Relaxed structures: InAlBSb3

In InAlBSb3, a fraction x of the In atoms was replaced by Ga. Every composition used one cell of 12 atoms with 2 of these sites, and the atoms and the lattice relaxed.

InAlBSb3 (Imm2), relaxed in PBEsol (our DFT code):
{"group": "Imm2", "cell": {"a": 4.156, "b": 4.167, "c": 18.497}, "sites": [["Al", "2a", 0, 0, 0.657], ["B", "2a", 0, 0, 0.0032], ["In", "2a", 0, 0, 0.3402], ["Sb", "2b", 0, 0.5, 0.0688], ["Sb", "2b", 0, 0.5, 0.4383], ["Sb", "2b", 0, 0.5, 0.7425]]}

InAlBSb3 (Imm2), relaxed in LDA (VASP):
{"group": "Imm2", "cell": {"a": 4.131, "b": 4.148, "c": 18.364}, "sites": [["Al", "2a", 0, 0, 0.6572], ["B", "2a", 0, 0, 0.0029], ["In", "2a", 0, 0, 0.3403], ["Sb", "2b", 0, 0.5, 0.0687], ["Sb", "2b", 0, 0.5, 0.4378], ["Sb", "2b", 0, 0.5, 0.743]]}

InAlBSb3 (Imm2), relaxed in HISS (our DFT code):
{"group": "Imm2", "cell": {"a": 4.146, "b": 4.165, "c": 18.441}, "sites": [["Al", "2a", 0, 0, 0.6575], ["B", "2a", 0, 0, 0.0031], ["In", "2a", 0, 0, 0.34], ["Sb", "2b", 0, 0.5, 0.0695], ["Sb", "2b", 0, 0.5, 0.4373], ["Sb", "2b", 0, 0.5, 0.7427]]}

InGaAl2B2Sb6 (C2), relaxed in PBEsol (our DFT code):
{"group": "C2", "cell": {"a": 5.841, "b": 18.137, "c": 5.841, "beta": 90.16}, "sites": [["Al", "2a", 0, 0.6597, 0], ["Al", "2b", 0, 0.1581, 0.5], ["B", "2a", 0, 0.0003, 0], ["B", "2b", 0, 0.5018, 0.5], ["Ga", "2b", 0, 0.8435, 0.5], ["In", "2a", 0, 0.3372, 0], ["Sb", "4c", 0.2358, 0.747, 0.7341], ["Sb", "4c", 0.2458, 0.9342, 0.2553], ["Sb", "4c", 0.2488, 0.0684, 0.755]]}

InGaAl2B2Sb6 (C2), relaxed in LDA (VASP):
{"group": "C2", "cell": {"a": 5.809, "b": 18.018, "c": 5.809, "beta": 90.19}, "sites": [["Al", "2a", 0, 0.6599, 0], ["Al", "2b", 0, 0.1583, 0.5], ["B", "2a", 0, 0.0001, 0], ["B", "2b", 0, 0.5016, 0.5], ["Ga", "2b", 0, 0.8434, 0.5], ["In", "2a", 0, 0.3374, 0], ["Sb", "4c", 0.236, 0.7475, 0.7343], ["Sb", "4c", 0.2455, 0.9338, 0.2555], ["Sb", "4c", 0.2488, 0.0684, 0.7549]]}

InGaAl2B2Sb6 (C2), relaxed in HISS (our DFT code):
{"group": "C2", "cell": {"a": 5.831, "b": 18.095, "c": 5.831, "beta": 90.16}, "sites": [["Al", "2a", 0, 0.66, 0], ["Al", "2b", 0, 0.1585, 0.5], ["B", "2a", 0, 0.0004, 0], ["B", "2b", 0, 0.5016, 0.5], ["Ga", "2b", 0, 0.8425, 0.5], ["In", "2a", 0, 0.3377, 0], ["Sb", "4c", 0.2374, 0.7471, 0.7359], ["Sb", "4c", 0.2448, 0.9335, 0.2559], ["Sb", "4c", 0.2491, 0.069, 0.7547]]}

GaAlBSb3 (Imm2), relaxed in PBEsol (our DFT code):
{"group": "Imm2", "cell": {"a": 4.08, "b": 4.098, "c": 17.865}, "sites": [["Al", "2a", 0, 0, 0.6605], ["B", "2a", 0, 0, 0.999], ["Ga", "2a", 0, 0, 0.3409], ["Sb", "2b", 0, 0.5, 0.0678], ["Sb", "2b", 0, 0.5, 0.4305], ["Sb", "2b", 0, 0.5, 0.7512]]}

GaAlBSb3 (Imm2), relaxed in LDA (VASP):
{"group": "Imm2", "cell": {"a": 4.058, "b": 4.076, "c": 17.755}, "sites": [["Al", "2a", 0, 0, 0.6607], ["B", "2a", 0, 0, 0.9988], ["Ga", "2a", 0, 0, 0.3409], ["Sb", "2b", 0, 0.5, 0.0678], ["Sb", "2b", 0, 0.5, 0.4301], ["Sb", "2b", 0, 0.5, 0.7517]]}

GaAlBSb3 (Imm2), relaxed in HISS (our DFT code):
{"group": "Imm2", "cell": {"a": 4.074, "b": 4.089, "c": 17.821}, "sites": [["Al", "2a", 0, 0, 0.6607], ["B", "2a", 0, 0, 0.999], ["Ga", "2a", 0, 0, 0.3406], ["Sb", "2b", 0, 0.5, 0.0684], ["Sb", "2b", 0, 0.5, 0.43], ["Sb", "2b", 0, 0.5, 0.7512]]}
